Computed properties of Rb3KIn4P4H4 (R3m)

This crystal was derived from KInSbH (R3m) by replacing 75% of the K by Rb in an ordered pattern, then replacing Sb by P.

Structure relaxed by HSE06 in the program VASP. Relaxed separately: r2SCAN (VASP) and the machine-learned potential PET-OMAD-S.

Computing times, on virtual CPUs of a shared Intel Xeon server
Method | k-points | One run
HSE06 (VASP) | 2×2×2 | 3.7 min on 12 CPUs
r2SCAN (VASP) | 4×4×4 | 4 min on 4 CPUs
PET-OMAD-S | n/a | under 1 s on 1 CPU
One run is the wall time to compute the 16-atom cell from scratch, at fixed geometry with those k-points, plus any analysis of its bands, orbitals and charges, which differs between methods. Semilocal runs correct the energies, forces and stresses of HSE06 (VASP) for a coarse k-mesh, and a single run's time leaves them out.

The formation energy's elemental references include orthorhombic P. The HSE06 k-mesh is coarse, which can put its gap about 0.05 eV off.

The crystal is trigonal (R3m). Its primitive cell in POSCAR format:
Rb3KIn4P4H4
1.0
4.1933 -2.421 6.4935
0 4.842 6.4935
-4.1933 -2.421 6.4935
H Rb K In P
4 3 1 4 4
Direct
0.5984 0.5984 0.6242
0.5984 0.1242 0.0984
0.1242 0.5984 0.0984
0.1059 0.1059 0.6059
0.0079 0.0079 0.0107
0.0079 0.5107 0.5079
0.5107 0.0079 0.5079
0.5163 0.5163 0.0163
0.5107 0.5107 0.5179
0.5107 0.0179 0.0107
0.0179 0.5107 0.0107
0.0124 0.0124 0.5124
0.2979 0.2979 0.7979
0.305 0.802 0.302
0.802 0.305 0.302
0.802 0.802 0.805

At 0 K, PET-OMAD-S finds no imaginary vibration at the zone centre.

Band gap (eV): HSE06 gives 2.15, r2SCAN gives 1.79
Formation energy (eV/atom): HSE06 gives −0.348, r2SCAN gives −0.416, PET-OMAD-S gives −0.302
Volume per atom (Å³): HSE06 gives 24.72, r2SCAN gives 24.63, PET-OMAD-S gives 23.90
Bulk modulus (GPa): PET-OMAD-S gives 30
Harmonic-mean electron mass (m_e): HSE06 gives 0.158, r2SCAN gives 0.156

In HSE06 the conduction edge is mainly In s and P s.